Relaxed structures: CuInO2

In CuInO2, a fraction x of the In atoms was replaced by Sc. Every composition used one cell of 12 atoms with 3 of these sites, and the atoms and the lattice relaxed.

CuInO2 (C2/m), relaxed in r2SCAN (VASP):
{"group": "C2/m", "cell": {"a": 5.736, "b": 3.311, "c": 6.101, "beta": 108.24}, "sites": [["Cu", "2a", 0, 0, 0], ["In", "2d", 0, 0.5, 0.5], ["O", "4i", 0.1057, 0, 0.3168]]}

CuInO2 (started in C2/m), relaxed in PBEsol (VASP) (doubtful: it relaxed to a cell whose proportions differ from the given one's by over 8%):
{"group": "R-3m", "cell": {"a": 3.31, "c": 17.307}, "sites": [["Cu", "3a", 0, 0, 0], ["In", "3b", 0, 0, 0.5], ["O", "6c", 0, 0, 0.1054]]}

CuInO2 (started in C2/m), relaxed in LDA (GPAW):
{"group": "R-3m", "cell": {"a": 3.262, "c": 17.151}, "sites": [["Cu", "3a", 0, 0, 0], ["In", "3b", 0, 0, 0.5], ["O", "6c", 0, 0, 0.1055]]}

Cu3ScIn2O6 (C2/m), relaxed in r2SCAN (VASP):
{"group": "C2/m", "cell": {"a": 5.694, "b": 9.863, "c": 6.068, "beta": 108.19}, "sites": [["Cu", "2a", 0, 0, 0], ["Cu", "4g", 0, 0.3374, 0], ["In", "4h", 0, 0.1667, 0.5], ["O", "4i", 0.1127, 0, 0.3178], ["O", "8j", 0.1028, 0.3368, 0.3179], ["Sc", "2d", 0, 0.5, 0.5]]}

Cu3ScIn2O6 (C2/m), relaxed in LDA (GPAW):
{"group": "C2/m", "cell": {"a": 5.6, "b": 9.702, "c": 5.982, "beta": 108.09}, "sites": [["Cu", "2a", 0, 0, 0], ["Cu", "4g", 0, 0.3394, 0], ["In", "4h", 0, 0.1667, 0.5], ["O", "4i", 0.1135, 0, 0.3173], ["O", "8j", 0.1024, 0.3373, 0.3176], ["Sc", "2d", 0, 0.5, 0.5]]}

Cu3Sc2InO6 (C2/m), relaxed in r2SCAN (VASP):
{"group": "C2/m", "cell": {"a": 5.639, "b": 9.77, "c": 6.035, "beta": 108.11}, "sites": [["Cu", "2b", 0, 0.5, 0], ["Cu", "4g", 0, 0.1717, 0], ["In", "2c", 0, 0, 0.5], ["O", "4i", 0.0993, 0.5, 0.3191], ["O", "8j", 0.1101, 0.1705, 0.3191], ["Sc", "4h", 0, 0.3333, 0.5]]}

CuScO2 (started in C2/m), relaxed in LDA (GPAW):
{"group": "R-3m", "cell": {"a": 3.16, "c": 16.834}, "sites": [["Cu", "3a", 0, 0, 0], ["O", "6c", 0, 0, 0.107], ["Sc", "3b", 0, 0, 0.5]]}
